Relaxed structures: GaAl5P4As2

Biaxial strain was applied to GaAl5P4As2 in the (001) plane. Positive strain is tensile. Indices refer to the conventional cell of the ordered crystal (Cm). The atoms and the rest of the lattice relaxed, so that the only stress is the imposed one.

GaAl5P4As2 (Cm), relaxed in LDA (CP2K):
{"group": "Cm", "cell": {"a": 14.407, "b": 3.877, "c": 9.251, "beta": 105.81}, "sites": [["Al", "2a", 0.0564, 0.5, 0.1189], ["Al", "2a", 0.1136, 0.5, 0.7257], ["Al", "2a", 0.2258, 0, 0.44], ["Al", "2a", 0.2781, 0, 0.0548], ["Al", "2a", 0.4419, 0.5, 0.3866], ["As", "2a", 0.0991, 0, 0.5672], ["As", "2a", 0.4851, 0, 0.8493], ["Ga", "2a", 0.3836, 0.5, 0.7749], ["P", "2a", 0.1537, 0, 0.1795], ["P", "2a", 0.2638, 0.5, 0.9051], ["P", "2a", 0.3196, 0.5, 0.5118], ["P", "2a", 0.4293, 0, 0.2364]]}

GaAl5P4As2 (Cm), -2% biaxial strain in the (001) plane, relaxed in r2SCAN (VASP):
{"group": "Cm", "cell": {"a": 14.23, "b": 3.83, "c": 9.458, "beta": 105.53}, "sites": [["Al", "2a", 0.0561, 0.5, 0.1182], ["Al", "2a", 0.1132, 0.5, 0.7245], ["Al", "2a", 0.2258, 0, 0.4395], ["Al", "2a", 0.2773, 0, 0.0537], ["Al", "2a", 0.4415, 0.5, 0.3853], ["As", "2a", 0.0984, 0, 0.5659], ["As", "2a", 0.4867, 0, 0.8523], ["Ga", "2a", 0.3835, 0.5, 0.7743], ["P", "2a", 0.1551, 0, 0.1827], ["P", "2a", 0.263, 0.5, 0.9038], ["P", "2a", 0.3212, 0.5, 0.5148], ["P", "2a", 0.4284, 0, 0.235]]}

GaAl5P4As2 (Cm), -2% biaxial strain in the (001) plane, relaxed in PBEsol (VASP):
{"group": "Cm", "cell": {"a": 14.22, "b": 3.83, "c": 9.461, "beta": 105.49}, "sites": [["Al", "2a", 0.0561, 0.5, 0.1188], ["Al", "2a", 0.1131, 0.5, 0.7244], ["Al", "2a", 0.2263, 0, 0.4391], ["Al", "2a", 0.2773, 0, 0.0531], ["Al", "2a", 0.4412, 0.5, 0.3852], ["As", "2a", 0.0985, 0, 0.5654], ["As", "2a", 0.4864, 0, 0.8526], ["Ga", "2a", 0.3833, 0.5, 0.7743], ["P", "2a", 0.1552, 0, 0.1826], ["P", "2a", 0.2631, 0.5, 0.9035], ["P", "2a", 0.3215, 0.5, 0.5159], ["P", "2a", 0.428, 0, 0.235]]}

GaAl5P4As2 (Cm), -2% biaxial strain in the (001) plane, relaxed in LDA (CP2K):
{"group": "Cm", "cell": {"a": 14.119, "b": 3.8, "c": 9.386, "beta": 105.57}, "sites": [["Al", "2a", 0.0561, 0.5, 0.1182], ["Al", "2a", 0.113, 0.5, 0.7245], ["Al", "2a", 0.2257, 0, 0.4394], ["Al", "2a", 0.2775, 0, 0.0535], ["Al", "2a", 0.4415, 0.5, 0.3855], ["As", "2a", 0.0985, 0, 0.566], ["As", "2a", 0.4866, 0, 0.8524], ["Ga", "2a", 0.3832, 0.5, 0.7741], ["P", "2a", 0.1553, 0, 0.1825], ["P", "2a", 0.263, 0.5, 0.9037], ["P", "2a", 0.3212, 0.5, 0.515], ["P", "2a", 0.4285, 0, 0.2352]]}

GaAl5P4As2 (Cm), -1% biaxial strain in the (001) plane, relaxed in r2SCAN (VASP):
{"group": "Cm", "cell": {"a": 14.375, "b": 3.869, "c": 9.392, "beta": 105.66}, "sites": [["Al", "2a", 0.0563, 0.5, 0.1186], ["Al", "2a", 0.1134, 0.5, 0.725], ["Al", "2a", 0.2259, 0, 0.4398], ["Al", "2a", 0.2776, 0, 0.0543], ["Al", "2a", 0.4417, 0.5, 0.3857], ["As", "2a", 0.0987, 0, 0.5664], ["As", "2a", 0.486, 0, 0.8508], ["Ga", "2a", 0.3836, 0.5, 0.7749], ["P", "2a", 0.1543, 0, 0.1813], ["P", "2a", 0.2633, 0.5, 0.9045], ["P", "2a", 0.3205, 0.5, 0.5133], ["P", "2a", 0.4288, 0, 0.2355]]}

GaAl5P4As2 (Cm), -1% biaxial strain in the (001) plane, relaxed in PBEsol (VASP):
{"group": "Cm", "cell": {"a": 14.365, "b": 3.869, "c": 9.39, "beta": 105.61}, "sites": [["Al", "2a", 0.0562, 0.5, 0.1191], ["Al", "2a", 0.1134, 0.5, 0.7251], ["Al", "2a", 0.2263, 0, 0.4393], ["Al", "2a", 0.2776, 0, 0.0538], ["Al", "2a", 0.4415, 0.5, 0.3858], ["As", "2a", 0.0988, 0, 0.566], ["As", "2a", 0.4856, 0, 0.851], ["Ga", "2a", 0.3835, 0.5, 0.7747], ["P", "2a", 0.1544, 0, 0.181], ["P", "2a", 0.2635, 0.5, 0.9042], ["P", "2a", 0.3206, 0.5, 0.5142], ["P", "2a", 0.4285, 0, 0.2357]]}

GaAl5P4As2 (Cm), -1% biaxial strain in the (001) plane, relaxed in LDA (CP2K):
{"group": "Cm", "cell": {"a": 14.263, "b": 3.839, "c": 9.319, "beta": 105.68}, "sites": [["Al", "2a", 0.0563, 0.5, 0.1186], ["Al", "2a", 0.1133, 0.5, 0.7251], ["Al", "2a", 0.2258, 0, 0.4397], ["Al", "2a", 0.2778, 0, 0.0541], ["Al", "2a", 0.4417, 0.5, 0.386], ["As", "2a", 0.0988, 0, 0.5665], ["As", "2a", 0.4858, 0, 0.8508], ["Ga", "2a", 0.3834, 0.5, 0.7745], ["P", "2a", 0.1545, 0, 0.181], ["P", "2a", 0.2634, 0.5, 0.9044], ["P", "2a", 0.3204, 0.5, 0.5134], ["P", "2a", 0.4289, 0, 0.2358]]}

GaAl5P4As2 (Cm), +1% biaxial strain in the (001) plane, relaxed in r2SCAN (VASP):
{"group": "Cm", "cell": {"a": 14.665, "b": 3.947, "c": 9.261, "beta": 105.92}, "sites": [["Al", "2a", 0.0565, 0.5, 0.1192], ["Al", "2a", 0.114, 0.5, 0.7261], ["Al", "2a", 0.2259, 0, 0.4403], ["Al", "2a", 0.278, 0, 0.0555], ["Al", "2a", 0.442, 0.5, 0.3868], ["As", "2a", 0.0993, 0, 0.5676], ["As", "2a", 0.4847, 0, 0.8477], ["Ga", "2a", 0.384, 0.5, 0.7756], ["P", "2a", 0.1529, 0, 0.1783], ["P", "2a", 0.2641, 0.5, 0.9059], ["P", "2a", 0.319, 0.5, 0.5102], ["P", "2a", 0.4296, 0, 0.2368]]}

GaAl5P4As2 (Cm), +1% biaxial strain in the (001) plane, relaxed in PBEsol (VASP):
{"group": "Cm", "cell": {"a": 14.656, "b": 3.948, "c": 9.248, "beta": 105.88}, "sites": [["Al", "2a", 0.0565, 0.5, 0.1196], ["Al", "2a", 0.1141, 0.5, 0.7265], ["Al", "2a", 0.2262, 0, 0.4397], ["Al", "2a", 0.2782, 0, 0.0553], ["Al", "2a", 0.442, 0.5, 0.387], ["As", "2a", 0.0995, 0, 0.5674], ["As", "2a", 0.4841, 0, 0.8476], ["Ga", "2a", 0.3837, 0.5, 0.7754], ["P", "2a", 0.1528, 0, 0.1776], ["P", "2a", 0.2644, 0.5, 0.906], ["P", "2a", 0.319, 0.5, 0.5107], ["P", "2a", 0.4295, 0, 0.2372]]}

GaAl5P4As2 (Cm), +1% biaxial strain in the (001) plane, relaxed in LDA (CP2K):
{"group": "Cm", "cell": {"a": 14.551, "b": 3.916, "c": 9.184, "beta": 105.94}, "sites": [["Al", "2a", 0.0565, 0.5, 0.1191], ["Al", "2a", 0.1139, 0.5, 0.7264], ["Al", "2a", 0.2258, 0, 0.4402], ["Al", "2a", 0.2783, 0, 0.0555], ["Al", "2a", 0.4421, 0.5, 0.3872], ["As", "2a", 0.0995, 0, 0.5678], ["As", "2a", 0.4844, 0, 0.8476], ["Ga", "2a", 0.3838, 0.5, 0.7753], ["P", "2a", 0.1529, 0, 0.1778], ["P", "2a", 0.2642, 0.5, 0.9059], ["P", "2a", 0.3188, 0.5, 0.5102], ["P", "2a", 0.4297, 0, 0.2372]]}

GaAl5P4As2 (Cm), +2% biaxial strain in the (001) plane, relaxed in r2SCAN (VASP):
{"group": "Cm", "cell": {"a": 14.811, "b": 3.986, "c": 9.196, "beta": 106.05}, "sites": [["Al", "2a", 0.0566, 0.5, 0.1194], ["Al", "2a", 0.1143, 0.5, 0.7268], ["Al", "2a", 0.2259, 0, 0.4405], ["Al", "2a", 0.2783, 0, 0.0561], ["Al", "2a", 0.4422, 0.5, 0.3873], ["As", "2a", 0.0996, 0, 0.5683], ["As", "2a", 0.484, 0, 0.8461], ["Ga", "2a", 0.3842, 0.5, 0.7758], ["P", "2a", 0.1522, 0, 0.1767], ["P", "2a", 0.2645, 0.5, 0.9067], ["P", "2a", 0.3182, 0.5, 0.5086], ["P", "2a", 0.43, 0, 0.2376]]}

GaAl5P4As2 (Cm), +2% biaxial strain in the (001) plane, relaxed in PBEsol (VASP):
{"group": "Cm", "cell": {"a": 14.801, "b": 3.987, "c": 9.176, "beta": 106.02}, "sites": [["Al", "2a", 0.0566, 0.5, 0.1198], ["Al", "2a", 0.1144, 0.5, 0.7273], ["Al", "2a", 0.2262, 0, 0.4399], ["Al", "2a", 0.2785, 0, 0.0561], ["Al", "2a", 0.4423, 0.5, 0.3877], ["As", "2a", 0.0999, 0, 0.5682], ["As", "2a", 0.4833, 0, 0.8458], ["Ga", "2a", 0.3838, 0.5, 0.7757], ["P", "2a", 0.152, 0, 0.1758], ["P", "2a", 0.2648, 0.5, 0.9069], ["P", "2a", 0.3181, 0.5, 0.5088], ["P", "2a", 0.43, 0, 0.2381]]}

GaAl5P4As2 (Cm), +2% biaxial strain in the (001) plane, relaxed in LDA (CP2K):
{"group": "Cm", "cell": {"a": 14.695, "b": 3.955, "c": 9.116, "beta": 106.07}, "sites": [["Al", "2a", 0.0566, 0.5, 0.1193], ["Al", "2a", 0.1142, 0.5, 0.7271], ["Al", "2a", 0.2258, 0, 0.4403], ["Al", "2a", 0.2786, 0, 0.0562], ["Al", "2a", 0.4423, 0.5, 0.3878], ["As", "2a", 0.0998, 0, 0.5686], ["As", "2a", 0.4837, 0, 0.8459], ["Ga", "2a", 0.3839, 0.5, 0.7756], ["P", "2a", 0.1522, 0, 0.1762], ["P", "2a", 0.2646, 0.5, 0.9068], ["P", "2a", 0.3181, 0.5, 0.5084], ["P", "2a", 0.4302, 0, 0.2379]]}

GaAl5P4As2 (Cm), +2% biaxial strain in the (001) plane, other dimensions held, relaxed in r2SCAN (VASP):
{"group": "Cm", "cell": {"a": 14.811, "b": 3.986, "c": 9.34, "beta": 106.1}, "sites": [["Al", "2a", 0.0565, 0.5, 0.1191], ["Al", "2a", 0.114, 0.5, 0.7261], ["Al", "2a", 0.2258, 0, 0.4404], ["Al", "2a", 0.278, 0, 0.0555], ["Al", "2a", 0.4419, 0.5, 0.3867], ["As", "2a", 0.0993, 0, 0.5678], ["As", "2a", 0.4847, 0, 0.8476], ["Ga", "2a", 0.3842, 0.5, 0.7756], ["P", "2a", 0.1528, 0, 0.1783], ["P", "2a", 0.2642, 0.5, 0.906], ["P", "2a", 0.3188, 0.5, 0.5099], ["P", "2a", 0.4297, 0, 0.2369]]}

GaAl5P4As2 (Cm), +2% biaxial strain in the (001) plane, other dimensions held, relaxed in PBEsol (VASP):
{"group": "Cm", "cell": {"a": 14.801, "b": 3.987, "c": 9.335, "beta": 106.04}, "sites": [["Al", "2a", 0.0565, 0.5, 0.1195], ["Al", "2a", 0.1141, 0.5, 0.7264], ["Al", "2a", 0.2261, 0, 0.4399], ["Al", "2a", 0.2782, 0, 0.0554], ["Al", "2a", 0.4419, 0.5, 0.387], ["As", "2a", 0.0996, 0, 0.5677], ["As", "2a", 0.4841, 0, 0.8474], ["Ga", "2a", 0.3838, 0.5, 0.7754], ["P", "2a", 0.1528, 0, 0.1778], ["P", "2a", 0.2644, 0.5, 0.906], ["P", "2a", 0.3189, 0.5, 0.5104], ["P", "2a", 0.4296, 0, 0.2373]]}

GaAl5P4As2 (Cm), +2% biaxial strain in the (001) plane, other dimensions held, relaxed in LDA (CP2K):
{"group": "Cm", "cell": {"a": 14.695, "b": 3.955, "c": 9.265, "beta": 106.1}, "sites": [["Al", "2a", 0.0565, 0.5, 0.119], ["Al", "2a", 0.1139, 0.5, 0.7263], ["Al", "2a", 0.2257, 0, 0.4403], ["Al", "2a", 0.2783, 0, 0.0555], ["Al", "2a", 0.442, 0.5, 0.3871], ["As", "2a", 0.0995, 0, 0.5681], ["As", "2a", 0.4844, 0, 0.8474], ["Ga", "2a", 0.3839, 0.5, 0.7753], ["P", "2a", 0.1529, 0, 0.1779], ["P", "2a", 0.2643, 0.5, 0.9059], ["P", "2a", 0.3188, 0.5, 0.5099], ["P", "2a", 0.4298, 0, 0.2372]]}
